Li2CoSi2O6 (C2/c)

The starting structure is Materials Project mp-758354.

VASP relaxed the atoms and the lattice in PBE+U, with PBE PAW potentials (Li_sv, O, Si, Co), a 520 eV cutoff, Gaussian smearing of 0.05 eV, U = 3.32 eV on Co d and 5×5×3 k-points along the computed cell's own vectors. r2SCAN was run once at that geometry, with no U, from the same starting spins. The spins are collinear and spin–orbit coupling is left out, so no moment has an orbital part. An atom's moment is the part within a sphere round it, so the atoms' moments needn't add up to the cell's. In a test, such moments on V to Ni lay typically 0.2 to 0.4 μB from measured ordered moments. In a test, a search of spin orders like the one below ended with antiparallel spins for three in four known antiferromagnets, and with parallel ones for seven in eight ferromagnets.

Computing times, on virtual CPUs of a shared server
Method | k-points | Work | Runs | Total CPU time
PBE+U (VASP) | 5×5×3 | 1 cell of 22 atoms, relaxed | 3 | 82 min
r2SCAN (VASP) | 5×5×3 | 1 cell of 22 atoms, fixed geometry | 1 | 54 min
A total includes any relaxation, mostly from another method's geometry, and further runs for band edges, spin states, other properties or references, whose cells and meshes can differ.

The PBE+U formation energy is against the pure elements, each relaxed by the same method but with no U on Co. It includes the fitted corrections of Wang et al. (2021) that the Materials Project uses: −0.687 eV for each O and −1.638 eV for each Co. In a test on known compounds, such values lay typically 0.05 eV per atom from measured enthalpies, and over 0.18 in one case of ten. It doesn't show whether the crystal is stable against other compounds.

Net spin moment of the 22-atom cell: PBE+U gives 6.00 μB, r2SCAN gives 6.00 μB
Formation energy: PBE+U gives −2.682 eV/atom
Volume: PBE+U gives 11.87 Å³ per atom

In PBE+U the state given has parallel spins, and a gap at the computed k-points. Its spins started with sizes of 4 μB on Co. The crystal was first relaxed from a start with parallel spins, and one other pattern of signs was then tried at that geometry. The first state is the one given. The other had antiparallel spins that cancel, and lay within 1 meV per atom of Co of it, above or below. So small a difference leaves the true order open. The relaxation kept the symmetry of the atoms and their starting spins. Any distortions of under 0.02 Å were then averaged out.

The crystal is monoclinic (C2/c). Its 22-atom cell in POSCAR format:
Li2CoSi2O6
1.0
2.9061 -4.8341 0.0019
2.9061 4.8341 0.0019
-0.0685 0 9.2953
Li O Si Co
4 12 4 2
Direct
0.721 0.3983 0.3833
0.3983 0.721 0.8833
0.6017 0.279 0.1167
0.279 0.6017 0.6167
0.8816 0.1184 0.25
0.1184 0.8816 0.75
0 0 0
0 0 0.5
0.858 0.6296 0.2048
0.6296 0.858 0.7048
0.3704 0.142 0.2952
0.142 0.3704 0.7952
0.4873 0.7612 0.0896
0.7612 0.4873 0.5896
0.2388 0.5127 0.4104
0.5127 0.2388 0.9104
0.799 0.8627 0.135
0.8627 0.799 0.635
0.1373 0.201 0.365
0.201 0.1373 0.865
0.7508 0.2492 0.75
0.2492 0.7508 0.25

Spin moments in μB, in the same order of atoms:
PBE+U: 0.00 0.00 0.00 0.00 0.00 0.00 0.00 0.00 0.04 0.04 0.04 0.04 0.04 0.04 0.04 0.04 0.00 0.00 0.00 0.00 2.71 2.71
r2SCAN: 0.00 0.00 0.00 0.00 0.00 0.00 0.00 0.00 0.05 0.05 0.05 0.05 0.05 0.05 0.05 0.05 0.00 0.00 0.00 0.00 2.67 2.67